LiInGeF6 (P312)

LiInGeF6 was modelled from LiTlGeF6 (P312) by replacing Tl by In.

The geometry is from r2SCAN (our DFT code, 500 eV cutoff) under symmetry constraints. Values from the hybrid HSE06 (VASP), PBEsol (our DFT code) and the machine-learned potential PET-MAD-S 1.6 follow a separate relaxation.

Computing times, on virtual CPUs of a shared Intel Xeon server
Method | k-points | One run
r2SCAN (our DFT code) | 6×6×5 | 95 s on 1 CPU
PBEsol (our DFT code) | 6×6×5 | 68 s on 1 CPU
SCAN+rVV10 (VASP) | 6×6×5 | not given
r2SCAN+SOC (our DFT code) | 6×6×5 | 3.3 min on 1 CPU
LC-ωPBE (our DFT code) | 3×3×3 | 2 min on 1 CPU
HSE06 (VASP) | 3×3×3 | not given
PET-MAD-S 1.6 | n/a | under 1 s on 1 CPU
One run is the wall time to compute the 9-atom cell from scratch, at fixed geometry with those k-points, plus any analysis of its bands, orbitals and charges, which differs between methods. Semilocal runs correct the energies, forces and stresses of LC-ωPBE (our DFT code) and HSE06 (VASP) for a coarse k-mesh, and a single run's time leaves them out.

The HSE06 k-mesh is coarse, which can put its gap about 0.05 eV off.

Trigonal, P312 (No. 149), with a = 5.109 Å, c = 6.031 Å
Li 1a (0, 0, 0)
F 6l (0.3650, 0.3099, 0.171)
Ge 1e (2/3, 1/3, 0)
In 1d (1/3, 2/3, 1/2)

Li has 6 F at 2.02 Å; In has 6 F at 2.75 Å; Ge has 6 F at 1.81 Å.

Band gap (eV): r2SCAN gives 4.05, HSE06 gives 4.92, PBEsol gives 3.45
Formation energy (eV/atom): r2SCAN gives −2.638, HSE06 gives −2.560, PBEsol gives −2.447, PET-MAD-S 1.6 gives −2.657
Volume per atom (Å³): r2SCAN gives 15.15, HSE06 gives 15.68, PBEsol gives 15.24, PET-MAD-S 1.6 gives 15.17
Mean static permittivity: r2SCAN gives 14.7, PBEsol gives 12.1
Bulk modulus (GPa): PBEsol gives 30, PET-MAD-S 1.6 gives 31
Harmonic-mean electron mass (m_e): r2SCAN gives 0.818, PBEsol gives 0.587
Harmonic-mean hole mass (m_e): r2SCAN gives 1.38, PBEsol gives 1.27
Mean electronic permittivity: r2SCAN gives 2.45, PBEsol gives 2.55
Shear modulus (GPa): PBEsol gives 11, PET-MAD-S 1.6 gives 12

In r2SCAN the gap is indirect; the valence edge is mainly In s and F p. LC-ωPBE typically makes a semiconductor's gap 4.5 eV too wide. The hybrid LC-ωPBE in our DFT code disagrees on the band gap, giving 9.93 eV.

At 0 K, r2SCAN finds no imaginary vibration at the zone centre.